Relaxed structures: Sn3N4

A uniaxial stress strained Sn3N4 along [0001]. Positive strain is tensile. The atoms and the rest of the lattice relaxed, so that the only stress is the imposed one.

Sn3N4 (P63/m), -1.5% uniaxial strain along [0001], relaxed in PBEsol (VASP):
{"group": "P6_3/m", "cell": {"a": 8.869, "c": 3.384}, "sites": [["N", "2d", "1/3", "2/3", 0.75], ["N", "6h", 0.0101, 0.329, 0.25], ["Sn", "6h", 0.1553, 0.4092, 0.75]]}

Sn3N4 (P63/m), -3% uniaxial strain along [0001], relaxed in PBEsol (VASP):
{"group": "P6_3/m", "cell": {"a": 8.904, "c": 3.332}, "sites": [["N", "2d", "1/3", "2/3", 0.75], ["N", "6h", 0.0084, 0.329, 0.25], ["Sn", "6h", 0.1559, 0.4102, 0.75]]}

Sn3N4 (P63/m), -4.5% uniaxial strain along [0001], relaxed in PBEsol (VASP):
{"group": "P6_3/m", "cell": {"a": 8.94, "c": 3.28}, "sites": [["N", "2d", "1/3", "2/3", 0.75], ["N", "6h", 0.0065, 0.3289, 0.25], ["Sn", "6h", 0.1565, 0.4112, 0.75]]}

Sn3N4 (P63/m), -4.5% uniaxial strain along [0001], other dimensions held, relaxed in PBEsol (VASP):
{"group": "P6_3/m", "cell": {"a": 8.831, "c": 3.28}, "sites": [["N", "2d", "1/3", "2/3", 0.75], ["N", "6h", 0.0009, 0.3274, 0.25], ["Sn", "6h", 0.1503, 0.4118, 0.75]]}
